Relaxed structures: CoPt

The amount of In in CoPt was varied, by putting it in place of one Pt atom in cells of 32, 16 and 8 atoms. In each cell the atoms and the lattice relaxed.

In substituting for Pt in CoPt (P4/mmm), 6.25% In, spin-polarized, relaxed in r2SCAN:
{"group": "I4/mmm", "cell": {"a": 7.6, "c": 14.96}, "sites": [["Co", "16n", 0, 0.2493, 0.1255], ["Co", "16n", 0, 0.2614, 0.3732], ["In", "2b", 0, 0, 0.5], ["Pt", "2a", 0, 0, 0], ["Pt", "4c", 0, 0.5, 0], ["Pt", "4d", 0, 0.5, 0.25], ["Pt", "4e", 0, 0, 0.2548], ["Pt", "8f", 0.25, 0.25, 0.25], ["Pt", "8h", 0.248, 0.248, 0]]}

In substituting for Pt in CoPt (P4/mmm), 6.25% In, spin-polarized, relaxed in PBEsol:
{"group": "I4/mmm", "cell": {"a": 7.539, "c": 14.705}, "sites": [["Co", "16n", 0, 0.2498, 0.1255], ["Co", "16n", 0, 0.2588, 0.3732], ["In", "2b", 0, 0, 0.5], ["Pt", "2a", 0, 0, 0], ["Pt", "4c", 0, 0.5, 0], ["Pt", "4d", 0, 0.5, 0.25], ["Pt", "4e", 0, 0, 0.2528], ["Pt", "8f", 0.25, 0.25, 0.25], ["Pt", "8h", 0.2481, 0.2481, 0]]}

In substituting for Pt in CoPt (P4/mmm), 12.5% In, spin-polarized, relaxed in r2SCAN:
{"group": "I4/mmm", "cell": {"a": 7.618, "c": 7.508}, "sites": [["Co", "16n", 0, 0.2598, 0.2546], ["In", "2a", 0, 0, 0], ["Pt", "2b", 0, 0, 0.5], ["Pt", "4c", 0, 0.5, 0], ["Pt", "8h", 0.2485, 0.2485, 0.5]]}

In substituting for Pt in CoPt (P4/mmm), 12.5% In, spin-polarized, relaxed in PBEsol:
{"group": "I4/mmm", "cell": {"a": 7.564, "c": 7.369}, "sites": [["Co", "16n", 0, 0.2586, 0.2541], ["In", "2a", 0, 0, 0], ["Pt", "2b", 0, 0, 0.5], ["Pt", "4c", 0, 0.5, 0], ["Pt", "8h", 0.2485, 0.2485, 0.5]]}

In substituting for Pt in CoPt (P4/mmm), 25% In, spin-polarized, relaxed in r2SCAN:
{"group": "I4/mmm", "cell": {"a": 5.404, "c": 7.686}, "sites": [["Co", "8f", 0.25, 0.25, 0.25], ["In", "2a", 0, 0, 0], ["Pt", "2b", 0, 0, 0.5], ["Pt", "4c", 0, 0.5, 0]]}

In substituting for Pt in CoPt (P4/mmm), 25% In, spin-polarized, relaxed in PBEsol:
{"group": "I4/mmm", "cell": {"a": 5.349, "c": 7.443}, "sites": [["Co", "8f", 0.25, 0.25, 0.25], ["In", "2b", 0, 0, 0.5], ["Pt", "2a", 0, 0, 0], ["Pt", "4c", 0, 0.5, 0]]}

In substituting for Pt in CoPt (P4/mmm), 25% In, spin-polarized, relaxed in HSE03:
{"group": "I4/mmm", "cell": {"a": 5.463, "c": 7.815}, "sites": [["Co", "8f", 0.25, 0.25, 0.25], ["In", "2a", 0, 0, 0], ["Pt", "2b", 0, 0, 0.5], ["Pt", "4c", 0, 0.5, 0]]}

In substituting for Pt in CoPt (P4/mmm), 25% In, spin-polarized, relaxed in HSE06:
{"group": "I4/mmm", "cell": {"a": 5.459, "c": 7.815}, "sites": [["Co", "8f", 0.25, 0.25, 0.25], ["In", "2a", 0, 0, 0], ["Pt", "2b", 0, 0, 0.5], ["Pt", "4c", 0, 0.5, 0]]}
